Relaxed structures: MgCr2O4

In MgCr2O4, one Mg atom in 4 was replaced by Zn or Ag. All runs used one cell of 28 atoms, in which the atoms and the lattice relaxed.

Zn substituting for Mg in MgCr2O4 (I41/amd), 1 in 4, spin-polarized, relaxed in PBEsol (Quantum ESPRESSO):
{"group": "P-4m2", "cell": {"a": 5.917, "c": 8.123}, "sites": [["Cr", "4j", 0, 0.2497, 0.625], ["Cr", "4k", 0.2505, 0.5, 0.8756], ["Mg", "1c", 0.5, 0.5, 0.5], ["Mg", "2g", 0, 0.5, 0.249], ["O", "4j", 0, 0.2231, 0.3815], ["O", "4j", 0, 0.2769, 0.869], ["O", "4k", 0.2229, 0.5, 0.6318], ["O", "4k", 0.2777, 0.5, 0.1189], ["Zn", "1a", 0, 0, 0]]}

Ag substituting for Mg in MgCr2O4 (I41/amd), 1 in 4, spin-polarized, relaxed in PBEsol (Quantum ESPRESSO):
{"group": "P-4m2", "cell": {"a": 5.935, "c": 8.27}, "sites": [["Ag", "1d", 0, 0, 0.5], ["Cr", "4j", 0, 0.2504, 0.1203], ["Cr", "4k", 0.2505, 0.5, 0.3721], ["Mg", "1b", 0.5, 0.5, 0], ["Mg", "2g", 0, 0.5, 0.7451], ["O", "4j", 0, 0.2231, 0.8808], ["O", "4j", 0, 0.2946, 0.3523], ["O", "4k", 0.2243, 0.5, 0.1296], ["O", "4k", 0.2757, 0.5, 0.6137]]}
